Relaxed structures: Hg2SSe

The S and Se atoms of Hg2SSe were arranged in different patterns on the sites that they share. All patterns used one cell of 16 atoms with 8 of these sites, and the atoms and the lattice relaxed.

Hg2SSe (R3m), R3m order with 25% unlike pairs, relaxed in r2SCAN (VASP):
{"group": "R3m", "cell": {"a": 4.287, "c": 42.07}, "sites": [["Hg", "3a", 0, 0, 0.0033], ["Hg", "3a", 0, 0, 0.2498], ["Hg", "3a", 0, 0, 0.4965], ["Hg", "3a", 0, 0, 0.7501], ["S", "3a", 0, 0, 0.4356], ["S", "3a", 0, 0, 0.6888], ["Se", "3a", 0, 0, 0.1864], ["Se", "3a", 0, 0, 0.9396]]}

Hg2SSe (R3m), R3m order with 25% unlike pairs, relaxed in PBEsol (VASP):
{"group": "R3m", "cell": {"a": 4.252, "c": 41.747}, "sites": [["Hg", "3a", 0, 0, 0.2499], ["Hg", "3a", 0, 0, 0.5036], ["Hg", "3a", 0, 0, 0.7503], ["Hg", "3a", 0, 0, 0.9966], ["S", "3a", 0, 0, 0.3112], ["S", "3a", 0, 0, 0.5645], ["Se", "3a", 0, 0, 0.0604], ["Se", "3a", 0, 0, 0.8136]]}

Hg2SSe (R3m), R3m order with 50% unlike pairs, relaxed in r2SCAN (VASP):
{"group": "R3m", "cell": {"a": 4.286, "c": 21.042}, "sites": [["Hg", "3a", 0, 0, 0.4994], ["Hg", "3a", 0, 0, 0.9923], ["S", "3a", 0, 0, 0.8705], ["Se", "3a", 0, 0, 0.372]]}

Hg2SSe (R3m), R3m order with 50% unlike pairs, relaxed in PBEsol (VASP):
{"group": "R3m", "cell": {"a": 4.251, "c": 20.879}, "sites": [["Hg", "3a", 0, 0, 0.0078], ["Hg", "3a", 0, 0, 0.5004], ["S", "3a", 0, 0, 0.1295], ["Se", "3a", 0, 0, 0.6279]]}

Hg2SSe (R3m), R3m order with 38% unlike pairs, relaxed in r2SCAN (VASP):
{"group": "R3m", "cell": {"a": 4.286, "c": 84.155}, "sites": [["Hg", "3a", 0, 0, 0.0007], ["Hg", "3a", 0, 0, 0.124], ["Hg", "3a", 0, 0, 0.2507], ["Hg", "3a", 0, 0, 0.3741], ["Hg", "3a", 0, 0, 0.4972], ["Hg", "3a", 0, 0, 0.6239], ["Hg", "3a", 0, 0, 0.7472], ["Hg", "3a", 0, 0, 0.8739], ["S", "3a", 0, 0, 0.3434], ["S", "3a", 0, 0, 0.4668], ["S", "3a", 0, 0, 0.5934], ["S", "3a", 0, 0, 0.7168], ["Se", "3a", 0, 0, 0.0922], ["Se", "3a", 0, 0, 0.2188], ["Se", "3a", 0, 0, 0.8422], ["Se", "3a", 0, 0, 0.9688]]}

Hg2SSe (R3m), R3m order with 38% unlike pairs, relaxed in PBEsol (VASP):
{"group": "R3m", "cell": {"a": 4.252, "c": 83.507}, "sites": [["Hg", "3a", 0, 0, 0.1261], ["Hg", "3a", 0, 0, 0.2528], ["Hg", "3a", 0, 0, 0.3761], ["Hg", "3a", 0, 0, 0.5028], ["Hg", "3a", 0, 0, 0.6259], ["Hg", "3a", 0, 0, 0.7492], ["Hg", "3a", 0, 0, 0.876], ["Hg", "3a", 0, 0, 0.9993], ["S", "3a", 0, 0, 0.2832], ["S", "3a", 0, 0, 0.4066], ["S", "3a", 0, 0, 0.5332], ["S", "3a", 0, 0, 0.6566], ["Se", "3a", 0, 0, 0.0312], ["Se", "3a", 0, 0, 0.1578], ["Se", "3a", 0, 0, 0.7812], ["Se", "3a", 0, 0, 0.9078]]}

Hg2SSe (R3m), R3m order with 12% unlike pairs, relaxed in r2SCAN (VASP):
{"group": "R3m", "cell": {"a": 4.286, "c": 84.145}, "sites": [["Hg", "3a", 0, 0, 0.1278], ["Hg", "3a", 0, 0, 0.2509], ["Hg", "3a", 0, 0, 0.3744], ["Hg", "3a", 0, 0, 0.5044], ["Hg", "3a", 0, 0, 0.6243], ["Hg", "3a", 0, 0, 0.7511], ["Hg", "3a", 0, 0, 0.8776], ["Hg", "3a", 0, 0, 0.9976], ["S", "3a", 0, 0, 0.2816], ["S", "3a", 0, 0, 0.5349], ["S", "3a", 0, 0, 0.655], ["S", "3a", 0, 0, 0.9083], ["Se", "3a", 0, 0, 0.0295], ["Se", "3a", 0, 0, 0.1594], ["Se", "3a", 0, 0, 0.4061], ["Se", "3a", 0, 0, 0.7828]]}

Hg2SSe (R3m), R3m order with 12% unlike pairs, relaxed in PBEsol (VASP):
{"group": "R3m", "cell": {"a": 4.251, "c": 83.498}, "sites": [["Hg", "3a", 0, 0, 0.0025], ["Hg", "3a", 0, 0, 0.1224], ["Hg", "3a", 0, 0, 0.2489], ["Hg", "3a", 0, 0, 0.3758], ["Hg", "3a", 0, 0, 0.4955], ["Hg", "3a", 0, 0, 0.6256], ["Hg", "3a", 0, 0, 0.7491], ["Hg", "3a", 0, 0, 0.8722], ["S", "3a", 0, 0, 0.0917], ["S", "3a", 0, 0, 0.3451], ["S", "3a", 0, 0, 0.4651], ["S", "3a", 0, 0, 0.7184], ["Se", "3a", 0, 0, 0.2172], ["Se", "3a", 0, 0, 0.5939], ["Se", "3a", 0, 0, 0.8406], ["Se", "3a", 0, 0, 0.9705]]}
